Relaxed structures: HfTi4N5

A uniaxial stress strained HfTi4N5 along [001]. Positive strain is tensile. The atoms and the rest of the lattice relaxed, so that the only stress is the imposed one.

HfTi4N5 (I4/m), +1% uniaxial strain along [001], relaxed in r2SCAN (VASP):
{"group": "I4/m", "cell": {"a": 6.794, "c": 4.358}, "sites": [["Hf", "2b", 0, 0, 0.5], ["N", "2a", 0, 0, 0], ["N", "8h", 0.101, 0.6963, 0.5], ["Ti", "8h", 0.0964, 0.6972, 0]]}

HfTi4N5 (I4/m), +1% uniaxial strain along [001], relaxed in PBE (VASP):
{"group": "I4/m", "cell": {"a": 6.814, "c": 4.372}, "sites": [["Hf", "2b", 0, 0, 0.5], ["N", "2a", 0, 0, 0], ["N", "8h", 0.1011, 0.6957, 0.5], ["Ti", "8h", 0.0966, 0.6971, 0]]}

HfTi4N5 (I4/m), +2% uniaxial strain along [001], relaxed in r2SCAN (VASP):
{"group": "I4/m", "cell": {"a": 6.783, "c": 4.401}, "sites": [["Hf", "2b", 0, 0, 0.5], ["N", "2a", 0, 0, 0], ["N", "8h", 0.1009, 0.6962, 0.5], ["Ti", "8h", 0.0964, 0.6975, 0]]}

HfTi4N5 (I4/m), +2% uniaxial strain along [001], relaxed in PBE (VASP):
{"group": "I4/m", "cell": {"a": 6.803, "c": 4.415}, "sites": [["Hf", "2b", 0, 0, 0.5], ["N", "2a", 0, 0, 0], ["N", "8h", 0.101, 0.6956, 0.5], ["Ti", "8h", 0.0966, 0.6974, 0]]}

HfTi4N5 (I4/m), +3% uniaxial strain along [001], relaxed in r2SCAN (VASP):
{"group": "I4/m", "cell": {"a": 6.773, "c": 4.444}, "sites": [["Hf", "2b", 0, 0, 0.5], ["N", "2a", 0, 0, 0], ["N", "8h", 0.1008, 0.6961, 0.5], ["Ti", "8h", 0.0964, 0.6978, 0]]}

HfTi4N5 (I4/m), +3% uniaxial strain along [001], relaxed in PBE (VASP):
{"group": "I4/m", "cell": {"a": 6.793, "c": 4.459}, "sites": [["Hf", "2b", 0, 0, 0.5], ["N", "2a", 0, 0, 0], ["N", "8h", 0.1009, 0.6955, 0.5], ["Ti", "8h", 0.0965, 0.6977, 0]]}

HfTi4N5 (I4/m), +3% uniaxial strain along [001], other dimensions held, relaxed in r2SCAN (VASP):
{"group": "I4/m", "cell": {"a": 6.806, "c": 4.444}, "sites": [["Hf", "2b", 0, 0, 0.5], ["N", "2a", 0, 0, 0], ["N", "8h", 0.1007, 0.6964, 0.5], ["Ti", "8h", 0.096, 0.6976, 0]]}

HfTi4N5 (I4/m), +3% uniaxial strain along [001], other dimensions held, relaxed in PBE (VASP):
{"group": "I4/m", "cell": {"a": 6.825, "c": 4.459}, "sites": [["Hf", "2b", 0, 0, 0.5], ["N", "2a", 0, 0, 0], ["N", "8h", 0.1008, 0.6957, 0.5], ["Ti", "8h", 0.0961, 0.6975, 0]]}
